Relaxed structures: Ge5Si

In Ge5Si, one Ge atom in 40 (site 4 of 6) was replaced by Ga or In. All runs used one cell of 48 atoms, in which the atoms and the lattice relaxed.

Ge5Si (C2), relaxed in HSE06:
{"group": "C2", "cell": {"a": 8.326, "b": 8.342, "c": 6.992, "beta": 90.0}, "sites": [["Ge", "2a", 0, 0.5841, 0], ["Ge", "2b", 0, 0.4201, 0.5], ["Ge", "4c", 0.0864, 0.0016, 0.2536], ["Ge", "4c", 0.1003, 0.7697, 0.7482], ["Ge", "4c", 0.1062, 0.2278, 0.7421], ["Ge", "4c", 0.2303, 0.3973, 0.9979], ["Si", "4c", 0.2283, 0.6016, 0.5058]]}

Ga substituting for Ge (site 4 of 6) in Ge5Si (C2), 1 in 40, relaxed in r2SCAN:
48
Lattice="-8.3556 0.0001 7.0258 8.3518 0.0016 7.0213 0.0026 8.3538 -7.0225" pbc="T T T"
Ge -0.703 8.345 -5.243
Si -2.272 7.492 -3.592
Ge -0.004 4.846 -3.513
Si 2.259 7.503 -3.428
Ge -0.906 6.466 -1.85
Ge 3.35 6.111 -1.736
Ge 0.726 8.311 -1.725
Ge -1.93 5.044 -0.062
Ge -0.005 3.488 -0.002
Ge 1.918 5.05 0.029
Ge -4.176 7.658 -0.002
Ge 4.161 7.663 0.029
Ge 0.852 1.931 1.742
Ge -3.337 6.091 1.739
Ge 5.042 6.09 1.719
Ge -3.279 2.28 1.828
Ge -4.904 4.159 1.784
Ge 3.46 4.174 1.765
Ge -7.448 6.456 1.84
Ge 0.883 6.464 1.828
Si 1.926 3.329 3.445
Si -2.288 7.498 3.444
Ge -4.18 0.658 3.502
Ge 4.163 0.671 3.522
Si -6.465 3.33 3.459
Ge 0.006 4.833 3.504
Si -1.9 3.316 3.58
Si 6.45 3.326 3.561
Si 2.267 7.498 3.574
Ge -5.068 2.285 5.184
Ge 3.267 2.285 5.214
Ge -3.452 4.166 5.238
Ge 4.888 4.161 5.216
Ge -0.896 6.454 5.177
Ge 0.71 8.348 5.237
Ge -0.829 1.908 5.28
Ge 7.5 1.928 5.279
Ge 3.331 6.097 5.276
Ge -6.097 0.868 6.979
Ga 2.261 0.87 7.042
Ge 0.007 3.457 7.037
Ge -1.901 5.032 6.977
Ge 6.096 0.846 7.055
Ge -2.257 0.868 7.064
Ge 1.914 5.033 7.059
Ge -0.725 0.008 8.821
Ge 0.858 1.916 8.788
Ge -3.295 2.277 8.855

Ga substituting for Ge (site 4 of 6) in Ge5Si (C2), 1 in 40, relaxed in PBEsol:
48
Lattice="-8.3207 0.0068 6.8827 8.3252 0.0016 6.8881 -0.0049 8.3174 -6.8804" pbc="T T T"
Ge -0.745 8.304 -5.138
Ge -0.008 4.871 -3.441
Si -2.273 7.487 -3.434
Si 2.243 7.5 -3.438
Ge 3.371 6.086 -1.795
Ge -0.89 6.445 -1.724
Ge 0.767 8.277 -1.67
Ge 1.912 5.004 -0.061
Ge -0.007 3.436 0.001
Ge -1.932 4.994 0.029
Ge -4.163 7.591 -0.002
Ge 4.138 7.595 0.031
Ge -3.277 2.281 1.699
Ge -4.927 4.139 1.749
Ge 3.407 4.154 1.738
Ge -7.434 6.44 1.713
Ge 0.862 6.444 1.704
Ge 0.819 1.922 1.805
Ge -3.358 6.066 1.797
Ge 4.994 6.064 1.782
Ge -4.16 0.7 3.426
Si -1.887 3.332 3.422
Si 6.436 3.339 3.404
Ge 0.009 4.855 3.436
Si 2.26 7.5 3.414
Ge 4.146 0.711 3.46
Si -6.448 3.348 3.479
Si 1.917 3.338 3.473
Si -2.291 7.491 3.466
Ge -0.788 1.901 5.076
Ge 7.507 1.92 5.085
Ge -3.399 4.149 5.135
Ge 4.909 4.138 5.112
Ge 3.351 6.076 5.078
Ge 0.746 8.312 5.136
Ge -5.029 2.282 5.163
Ge 3.274 2.276 5.216
Ge -0.877 6.433 5.161
Ge -2.243 0.846 6.831
Ge 6.08 0.817 6.827
Ge 1.913 4.989 6.83
Ge -6.074 0.842 6.929
Ge 0.008 3.408 6.898
Ge -1.895 4.987 6.933
Ga 2.254 0.838 7.024
Ge -0.761 0.005 8.646
Ge -3.294 2.279 8.594
Ge 0.819 1.915 8.715

Ga substituting for Ge (site 4 of 6) in Ge5Si (C2), 1 in 40, relaxed in HSE06:
48
Lattice="-8.3431 0.0019 6.9838 8.3356 0.0056 6.975 0.0056 8.3423 -6.9749" pbc="T T T"
Ge -0.707 8.335 -5.205
Ge -0.005 4.852 -3.491
Si -2.264 7.491 -3.539
Si 2.252 7.504 -3.433
Ge 3.355 6.104 -1.758
Ge -0.897 6.454 -1.807
Ge 0.738 8.297 -1.706
Ge 0 3.476 -0.003
Ge -1.93 5.028 -0.031
Ge 1.92 5.041 0.001
Ge -4.164 7.643 0.002
Ge 4.167 7.645 0.024
Ge 5.029 6.084 1.74
Ge 0.84 1.931 1.766
Ge -3.28 2.277 1.787
Ge -4.904 4.154 1.779
Ge 3.445 4.171 1.758
Ge -3.337 6.085 1.76
Ge -7.444 6.448 1.801
Ge 0.869 6.455 1.788
Ge -4.177 0.665 3.477
Ge 4.153 0.682 3.5
Si -6.455 3.341 3.473
Si -1.896 3.32 3.529
Si 1.924 3.337 3.455
Si 6.439 3.334 3.505
Ge 0.005 4.838 3.483
Si -2.285 7.497 3.456
Si 2.258 7.5 3.521
Ge -0.818 1.91 5.22
Ge 7.496 1.934 5.212
Ge -5.054 2.278 5.181
Ge 3.269 2.284 5.214
Ge -3.438 4.158 5.207
Ge 4.889 4.157 5.178
Ge 3.334 6.096 5.213
Ge -0.891 6.443 5.175
Ge 0.714 8.338 5.206
Ge 6.091 0.847 6.979
Ge -6.095 0.86 6.966
Ge -2.252 0.867 6.993
Ga 2.251 0.867 7.043
Ge 0.011 3.449 6.995
Ge -1.903 5.018 6.965
Ge 1.916 5.026 6.986
Ge -0.738 0.012 8.769
Ge 0.836 1.924 8.776
Ge -3.3 2.277 8.773

In substituting for Ge (site 4 of 6) in Ge5Si (C2), 1 in 40, relaxed in r2SCAN:
48
Lattice="-8.3848 0.0029 7.0662 8.3688 0.0119 7.0467 0.0125 8.3598 -7.0475" pbc="T T T"
Si -2.268 7.5 -3.615
Ge -0.001 4.87 -3.519
Si 2.266 7.522 -3.442
Ge -0.931 6.471 -1.861
Ge 3.36 6.11 -1.759
Ge 0.695 8.295 -1.759
Ge -1.938 5.044 -0.067
Ge 0.009 3.506 -0.008
Ge 1.923 5.083 0.031
Ge 4.323 7.593 -0.012
Ge -4.187 7.667 0.009
Ge 0.864 1.944 1.739
Ge -3.353 6.088 1.747
Ge 5.098 6.062 1.739
Ge -0.691 0.003 1.797
Ge -3.288 2.272 1.848
Ge -4.922 4.155 1.805
Ge 3.47 4.19 1.753
Ge -0.759 8.358 1.821
Ge -7.462 6.464 1.862
Ge 0.878 6.48 1.852
Si 1.938 3.35 3.436
Ge -4.202 0.648 3.518
Ge 4.167 0.676 3.52
Si -6.482 3.368 3.518
Ge 0.004 4.838 3.522
Si -2.316 7.492 3.467
Si -1.906 3.319 3.605
Si 6.478 3.341 3.558
Si 2.262 7.515 3.604
Ge -5.079 2.277 5.213
Ge 3.307 2.327 5.184
Ge 4.912 4.196 5.209
Ge -0.901 6.464 5.196
Ge -0.839 1.908 5.317
Ge 7.523 1.953 5.298
Ge -3.467 4.163 5.261
Ge 3.333 6.115 5.309
Ge 0.702 8.368 5.267
Ge -6.124 0.869 7.01
Ge -1.902 5.033 6.996
Ge -2.282 0.882 7.1
Ge 6.142 0.873 7.088
Ge 0.016 3.461 7.074
Ge 1.92 5.044 7.103
In 2.287 0.887 7.209
Ge -3.319 2.287 8.898
Ge 0.685 2.003 8.969

In substituting for Ge (site 4 of 6) in Ge5Si (C2), 1 in 40, relaxed in PBEsol:
48
Lattice="-8.3482 0.0049 6.9148 8.3391 0.0122 6.904 0.0082 8.3328 -6.8992" pbc="T T T"
Si -2.265 7.504 -3.458
Si 2.253 7.527 -3.453
Ge -0.005 4.911 -3.442
Ge 3.38 6.083 -1.828
Ge -0.917 6.464 -1.727
Ge 0.748 8.27 -1.695
Ge 1.92 5.045 -0.063
Ge 0.013 3.459 -0.003
Ge -1.939 4.995 0.018
Ge 4.306 7.533 -0.03
Ge -4.17 7.606 0.005
Ge -3.284 2.278 1.718
Ge 3.418 4.176 1.722
Ge -7.446 6.454 1.729
Ge 0.858 6.457 1.726
Ge -0.724 0.003 1.757
Ge 0.836 1.938 1.802
Ge -4.943 4.137 1.766
Ge 5.049 6.045 1.792
Ge -3.368 6.065 1.798
Ge -0.796 8.317 1.775
Ge -4.184 0.687 3.437
Si -1.889 3.333 3.443
Si 6.472 3.356 3.388
Si 2.254 7.518 3.443
Ge 4.149 0.715 3.455
Si -6.462 3.392 3.528
Si 1.933 3.362 3.463
Ge 0.007 4.86 3.452
Si -2.316 7.489 3.479
Ge -0.794 1.901 5.105
Ge 7.528 1.953 5.1
Ge 4.934 4.172 5.09
Ge 3.353 6.095 5.104
Ge -5.046 2.273 5.182
Ge 3.311 2.314 5.191
Ge -3.41 4.139 5.154
Ge -0.884 6.448 5.171
Ge 0.734 8.338 5.158
Ge -6.1 0.84 6.949
Ge -2.267 0.859 6.855
Ge 6.123 0.853 6.852
Ge 0.02 3.416 6.915
Ge -1.892 4.99 6.941
Ge 1.918 5.005 6.863
In 2.285 0.841 7.212
Ge -3.318 2.287 8.626
Ge 0.615 2.017 8.883

In substituting for Ge (site 4 of 6) in Ge5Si (C2), 1 in 40, relaxed in HSE06:
48
Lattice="-8.3651 0.0047 7.0234 8.3467 0.0116 7.0013 0.0126 8.3557 -7.0026" pbc="T T T"
Si -2.262 7.505 -3.567
Ge -0.002 4.884 -3.497
Si 2.262 7.524 -3.451
Ge 3.363 6.104 -1.784
Ge -0.927 6.466 -1.819
Ge 0.707 8.285 -1.746
Ge 0.009 3.498 -0.01
Ge -1.94 5.034 -0.036
Ge 1.922 5.076 0.002
Ge 4.313 7.579 -0.024
Ge -4.178 7.656 0.011
Ge 3.453 4.186 1.743
Ge -0.695 0.003 1.786
Ge 0.852 1.948 1.758
Ge -3.286 2.27 1.807
Ge -4.917 4.151 1.799
Ge -3.356 6.089 1.767
Ge 5.073 6.062 1.755
Ge -7.449 6.461 1.82
Ge 0.868 6.473 1.812
Ge -0.764 8.354 1.814
Si 1.934 3.359 3.442
Ge -4.196 0.658 3.495
Ge 4.156 0.69 3.499
Si 6.462 3.35 3.502
Si -6.467 3.38 3.528
Ge 0.001 4.846 3.501
Si -2.314 7.498 3.474
Si -1.901 3.322 3.557
Si 2.251 7.516 3.554
Ge 7.513 1.958 5.231
Ge -5.065 2.27 5.207
Ge 3.302 2.327 5.184
Ge -3.452 4.151 5.23
Ge 4.907 4.193 5.171
Ge 3.332 6.115 5.247
Ge -0.901 6.458 5.19
Ge 0.702 8.363 5.236
Ge -0.825 1.912 5.262
Ge -6.116 0.861 6.997
Ge -2.274 0.875 7.031
Ge 6.13 0.87 7.013
Ge 0.014 3.456 7.034
Ge -1.906 5.021 6.984
Ge 1.92 5.032 7.03
In 2.283 0.881 7.204
Ge -3.318 2.287 8.814
Ge 0.67 2.01 8.944
